Tetragonal TaAgZn2 from first principles

This crystal was derived from TaCuZn2 (P4mm) by replacing Cu by Ag.

The geometry is from r2SCAN (our DFT code, 500 eV cutoff) under symmetry constraints. Values from the hybrid HSE06 (our DFT code) follow a separate relaxation.

Computing times, on virtual CPUs of a shared AMD EPYC server
Method | k-points | One run
r2SCAN (our DFT code) | 12×12×5 | 39 s on 1 CPU
r2SCAN+SOC (our DFT code) | 12×12×5 | 77 s on 1 CPU
HSE12 (our DFT code) | 10×10×4 | 68 s on 2 CPUs
HSE06 (our DFT code) | 10×10×4 | 71 s on 2 CPUs
One run is the wall time to compute the 4-atom cell from scratch, at fixed geometry with those k-points, plus any analysis of its bands, orbitals and charges, which differs between methods.

The plasma energy is the unscreened one, from the bands' slopes on the Fermi surface, which was sampled on a fine grid of its own, and not on the k-mesh. It is not the plasmon's energy, which is shifted by transitions between bands. Among metals that have been measured, Drude fits to optical data mostly come within 10% of such values for simple and noble metals. They are up to about 40% lower for transition metals and their compounds, and lower still for strongly correlated ones. The mean over directions is a root mean square. Spin-orbit coupling can matter with Ta: in tests on metals with 5d elements, it lowered the plasma energy by 5% typically and 17% at most. The resistivity is only the part that phonons cause in a perfect, ordered crystal, by the Boltzmann equation with harmonic phonons and no thermal expansion. In tests, half of 74 compounds measured 1.1 to 2 times r2SCAN's value, or 1.2 to 2.1 times PBEsol's, in part from their defects. A quarter measured more, carbides often several times as much, and a few about a third less than was computed. Spin-orbit coupling is left out, and can matter with Ta: in tests with Ta, W, Re, Ir and Pt, leaving it out put the resistivity 4 to 36% low. The mean over directions is the inverse of the mean conductivity, and is near a polycrystal's value. HSE06 tends to make a metal's bands too wide and its moments too large, so a GGA is often nearer to measurement.

The crystal is tetragonal (P4mm). Its primitive cell in POSCAR format:
TaAgZn2
1.0
2.8659 0 0
0 2.8659 0
0 0 7.5846
Ag Zn Ta
1 2 1
Direct
0.5 0.5 0.2602
0 0 0.5041
0.5 0.5 0.726
0 0 0.9743

Method | Formation energy (eV/atom) | Volume per atom (Å³) | Resistivity from phonons at 300 K (mean over directions), in μΩ cm | Drude plasma energy (mean over directions), in eV
r2SCAN | 0.047 | 15.57 | 10.7 | 5.47
HSE06 | 0.054 | 15.97 | n/a | n/a

It has no band gap in r2SCAN. It has none in HSE12 or HSE06 either. VdW-DF2 in the program VASP disagrees on the volume per atom, giving 17.77 Å³.

At 0 K, r2SCAN finds no imaginary vibration in a supercell of 200 atoms. In r2SCAN it is unstable against its elements.